Monoclinic Ca2Ge3O8 from first principles

The starting structure is a calculated one from the Open Quantum Materials Database.

Our DFT code relaxed the cell in HSE06, with our DFT code's soft PAW datasets, plane waves to 420 eV, Gaussian smearing of 0.02 eV. A copy was also relaxed with r2SCAN (our DFT code), the machine-learned potential SevenNet-l3i5 and r2SCAN+D3(BJ)-ATM (our DFT code).

Computing times, on virtual CPUs of a shared AMD EPYC server
Method | k-points | One run
HSE06 (our DFT code) | 5×5×5 | 89 s on 2 CPUs
r2SCAN (our DFT code) | 5×5×5 | 48 s on 1 CPU
r2SCAN+D3(BJ)-ATM (our DFT code) | 5×5×5 | 33 s on 1 CPU
OFR2 (VASP) | 5×5×5 | not given
HISS (our DFT code) | 3×3×3 | 56 s on 1 CPU
SevenNet-l3i5 | n/a | under 1 s on 1 CPU
One run is the wall time to compute the 13-atom cell from scratch, at fixed geometry with those k-points, plus any analysis of its bands, orbitals and charges, which differs between methods. Semilocal runs correct the energies, forces and stresses of HISS (our DFT code) for a coarse k-mesh, and a single run's time leaves them out.

data_Ca2Ge3O8
_symmetry_space_group_name_H-M 'C2/m'
_symmetry_Int_Tables_number 12
_cell_length_a 11.14
_cell_length_b 5.874
_cell_length_c 4.917
_cell_angle_alpha 90
_cell_angle_beta 110.13
_cell_angle_gamma 90
loop_
_atom_site_label
_atom_site_fract_x
_atom_site_fract_y
_atom_site_fract_z
O1 0.0966 0 0.4029
O2 0.3957 0 0.5399
O3 0.402 0.2801 0.1111
Ca1 0.7224 0 0.1647
Ge1 0 0 0
Ge2 0 0.2638 0.5

Ca has 6 O at 2.27 to 2.47 Å; Ge has 6 O at 1.86 to 2.04 Å.

Band gap (eV): HSE06 gives 5.09, r2SCAN gives 3.89, r2SCAN+D3(BJ)-ATM gives 3.94
Formation energy (eV/atom): HSE06 gives −2.228, r2SCAN gives −2.364, SevenNet-l3i5 gives −2.164, r2SCAN+D3(BJ)-ATM gives −2.405
Volume per atom (Å³): HSE06 gives 11.62, r2SCAN gives 11.64, SevenNet-l3i5 gives 12.11, r2SCAN+D3(BJ)-ATM gives 11.55
Bulk modulus (GPa): SevenNet-l3i5 gives 130
Harmonic-mean electron mass (m_e): r2SCAN gives 0.388, r2SCAN+D3(BJ)-ATM gives 0.390
Shear modulus (GPa): SevenNet-l3i5 gives 56
Debye temperature from elasticity (K): SevenNet-l3i5 gives 511

In HSE06 the gap is indirect.

At 0 K, PBEsol in our DFT code finds no imaginary vibration at the zone centre.